Relaxed structures: PbO

Biaxial strain was applied to a sheet of PbO in its plane. Positive strain is tensile. Only the atoms relaxed in the strained cells.

A sheet of PbO, +0.5% biaxial strain in its plane, relaxed in PBEsol (VASP):
4
Lattice="3.9893 0 0 0 3.9893 0 0 0 15.4262" pbc="T T F"
Pb 1.995 0 6.522
O 0 0 7.713
O 1.995 1.995 7.713
Pb 0 1.995 8.904

A sheet of PbO, +1% biaxial strain in its plane, relaxed in PBEsol (VASP):
4
Lattice="4.0092 0 0 0 4.0092 0 0 0 15.4262" pbc="T T F"
Pb 2.005 0 6.53
O 0 0 7.713
O 2.005 2.005 7.713
Pb 0 2.005 8.896

A sheet of PbO, +1.5% biaxial strain in its plane, relaxed in PBEsol (VASP):
4
Lattice="4.029 0 0 0 4.029 0 0 0 15.4262" pbc="T T F"
Pb 2.015 0 6.538
O 0 0 7.713
O 2.015 2.015 7.713
Pb 0 2.015 8.888
